Relaxed structures: MgF2

A uniaxial stress strained MgF2 along [001]. Positive strain is tensile. The atoms and the rest of the lattice relaxed, so that the only stress is the imposed one.

MgF2 (P42/mnm), relaxed in PBEsol (GPAW):
{"group": "P4_2/mnm", "cell": {"a": 4.641, "c": 3.064}, "sites": [["F", "4f", 0.1967, 0.8033, 0.5], ["Mg", "2a", 0, 0, 0]]}

MgF2 (P42/mnm), relaxed in PBE+D3(BJ) (VASP):
{"group": "P4_2/mnm", "cell": {"a": 4.645, "c": 3.068}, "sites": [["F", "4f", 0.1971, 0.8029, 0.5], ["Mg", "2a", 0, 0, 0]]}

MgF2 (P42/mnm), relaxed in LAK (VASP):
{"group": "P4_2/mnm", "cell": {"a": 4.6, "c": 3.039}, "sites": [["F", "4f", 0.1973, 0.8027, 0.5], ["Mg", "2a", 0, 0, 0]]}

MgF2 (P42/mnm), relaxed in PBEsol+D3 (SIESTA):
{"group": "P4_2/mnm", "cell": {"a": 4.633, "c": 3.096}, "sites": [["F", "4f", 0.1961, 0.8039, 0.5], ["Mg", "2a", 0, 0, 0]]}

MgF2 (P42/mnm), -2% uniaxial strain along [001], relaxed in PBEsol (GPAW):
{"group": "P4_2/mnm", "cell": {"a": 4.667, "c": 3.003}, "sites": [["F", "4f", 0.1975, 0.8025, 0.5], ["Mg", "2a", 0, 0, 0]]}

MgF2 (P42/mnm), -2% uniaxial strain along [001], relaxed in PBE+D3(BJ) (VASP):
{"group": "P4_2/mnm", "cell": {"a": 4.67, "c": 3.006}, "sites": [["F", "4f", 0.1979, 0.8021, 0.5], ["Mg", "2a", 0, 0, 0]]}

MgF2 (P42/mnm), -2% uniaxial strain along [001], relaxed in LAK (VASP):
{"group": "P4_2/mnm", "cell": {"a": 4.625, "c": 2.978}, "sites": [["F", "4f", 0.1982, 0.8018, 0.5], ["Mg", "2a", 0, 0, 0]]}

MgF2 (P42/mnm), -2% uniaxial strain along [001], relaxed in PBEsol+D3 (SIESTA):
{"group": "P4_2/mnm", "cell": {"a": 4.658, "c": 3.034}, "sites": [["F", "4f", 0.1969, 0.8031, 0.5], ["Mg", "2a", 0, 0, 0]]}

MgF2 (P42/mnm), -1% uniaxial strain along [001], relaxed in PBEsol (GPAW):
{"group": "P4_2/mnm", "cell": {"a": 4.654, "c": 3.033}, "sites": [["F", "4f", 0.1971, 0.8029, 0.5], ["Mg", "2a", 0, 0, 0]]}

MgF2 (P42/mnm), -1% uniaxial strain along [001], relaxed in PBE+D3(BJ) (VASP):
{"group": "P4_2/mnm", "cell": {"a": 4.658, "c": 3.037}, "sites": [["F", "4f", 0.1975, 0.8025, 0.5], ["Mg", "2a", 0, 0, 0]]}

MgF2 (P42/mnm), -1% uniaxial strain along [001], relaxed in LAK (VASP):
{"group": "P4_2/mnm", "cell": {"a": 4.613, "c": 3.009}, "sites": [["F", "4f", 0.1978, 0.8022, 0.5], ["Mg", "2a", 0, 0, 0]]}

MgF2 (P42/mnm), -1% uniaxial strain along [001], relaxed in PBEsol+D3 (SIESTA):
{"group": "P4_2/mnm", "cell": {"a": 4.645, "c": 3.065}, "sites": [["F", "4f", 0.1965, 0.8035, 0.5], ["Mg", "2a", 0, 0, 0]]}

MgF2 (P42/mnm), +1% uniaxial strain along [001], relaxed in PBEsol (GPAW):
{"group": "P4_2/mnm", "cell": {"a": 4.628, "c": 3.095}, "sites": [["F", "4f", 0.1963, 0.8037, 0.5], ["Mg", "2a", 0, 0, 0]]}

MgF2 (P42/mnm), +1% uniaxial strain along [001], relaxed in PBE+D3(BJ) (VASP):
{"group": "P4_2/mnm", "cell": {"a": 4.632, "c": 3.098}, "sites": [["F", "4f", 0.1967, 0.8033, 0.5], ["Mg", "2a", 0, 0, 0]]}

MgF2 (P42/mnm), +1% uniaxial strain along [001], relaxed in LAK (VASP):
{"group": "P4_2/mnm", "cell": {"a": 4.588, "c": 3.069}, "sites": [["F", "4f", 0.1969, 0.8031, 0.5], ["Mg", "2a", 0, 0, 0]]}

MgF2 (P42/mnm), +1% uniaxial strain along [001], relaxed in PBEsol+D3 (SIESTA):
{"group": "P4_2/mnm", "cell": {"a": 4.62, "c": 3.127}, "sites": [["F", "4f", 0.1957, 0.8043, 0.5], ["Mg", "2a", 0, 0, 0]]}

MgF2 (P42/mnm), +2% uniaxial strain along [001], relaxed in PBEsol (GPAW):
{"group": "P4_2/mnm", "cell": {"a": 4.615, "c": 3.125}, "sites": [["F", "4f", 0.1959, 0.8041, 0.5], ["Mg", "2a", 0, 0, 0]]}

MgF2 (P42/mnm), +2% uniaxial strain along [001], relaxed in PBE+D3(BJ) (VASP):
{"group": "P4_2/mnm", "cell": {"a": 4.619, "c": 3.129}, "sites": [["F", "4f", 0.1963, 0.8037, 0.5], ["Mg", "2a", 0, 0, 0]]}

MgF2 (P42/mnm), +2% uniaxial strain along [001], relaxed in LAK (VASP):
{"group": "P4_2/mnm", "cell": {"a": 4.575, "c": 3.1}, "sites": [["F", "4f", 0.1965, 0.8035, 0.5], ["Mg", "2a", 0, 0, 0]]}

MgF2 (P42/mnm), +2% uniaxial strain along [001], relaxed in PBEsol+D3 (SIESTA):
{"group": "P4_2/mnm", "cell": {"a": 4.607, "c": 3.158}, "sites": [["F", "4f", 0.1953, 0.8047, 0.5], ["Mg", "2a", 0, 0, 0]]}

MgF2 (P42/mnm), +2% uniaxial strain along [001], other dimensions held, relaxed in PBEsol (GPAW):
{"group": "P4_2/mnm", "cell": {"a": 4.641, "c": 3.125}, "sites": [["F", "4f", 0.1959, 0.8041, 0.5], ["Mg", "2a", 0, 0, 0]]}

MgF2 (P42/mnm), +2% uniaxial strain along [001], other dimensions held, relaxed in PBE+D3(BJ) (VASP):
{"group": "P4_2/mnm", "cell": {"a": 4.645, "c": 3.129}, "sites": [["F", "4f", 0.1963, 0.8037, 0.5], ["Mg", "2a", 0, 0, 0]]}

MgF2 (P42/mnm), +2% uniaxial strain along [001], other dimensions held, relaxed in LAK (VASP):
{"group": "P4_2/mnm", "cell": {"a": 4.6, "c": 3.1}, "sites": [["F", "4f", 0.1965, 0.8035, 0.5], ["Mg", "2a", 0, 0, 0]]}

MgF2 (P42/mnm), +2% uniaxial strain along [001], other dimensions held, relaxed in PBEsol+D3 (SIESTA):
{"group": "P4_2/mnm", "cell": {"a": 4.633, "c": 3.158}, "sites": [["F", "4f", 0.1953, 0.8047, 0.5], ["Mg", "2a", 0, 0, 0]]}
